Relaxed structures: NiSi

In NiSi, every Ni atom was replaced by Co, Pd or Pt. Each began in the structure of NiSi, and the atoms and the lattice relaxed within its symmetry.

CoSi (Pmmn), spin-polarized, relaxed in PBE (VASP):
{"group": "Pmmn", "origin": 2, "cell": {"a": 2.756, "b": 3.404, "c": 4.791}, "sites": [["Co", "2a", 0.25, 0.25, 0.3346], ["Si", "2a", 0.25, 0.25, 0.8405]]}

PdSi (P4/nmm), relaxed in PBE (VASP):
{"group": "P4/nmm", "origin": 2, "cell": {"a": 3.395, "c": 5.03}, "sites": [["Pd", "2c", 0.25, 0.25, 0.3329], ["Si", "2c", 0.25, 0.25, 0.8422]]}

PtSi (P4/nmm), relaxed in PBE (VASP) (doubtful):
{"group": "P4/nmm", "origin": 2, "cell": {"a": 3.449, "c": 4.98}, "sites": [["Pt", "2c", 0.25, 0.25, 0.3214], ["Si", "2c", 0.25, 0.25, 0.8325]]}

PdSi (Pmmn), held on the lattice of NiSi, relaxed in PBE (VASP):
{"group": "Pmmn", "origin": 2, "cell": {"a": 3.053, "b": 3.249, "c": 4.721}, "sites": [["Pd", "2a", 0.25, 0.25, 0.3414], ["Si", "2a", 0.25, 0.25, 0.8525]]}
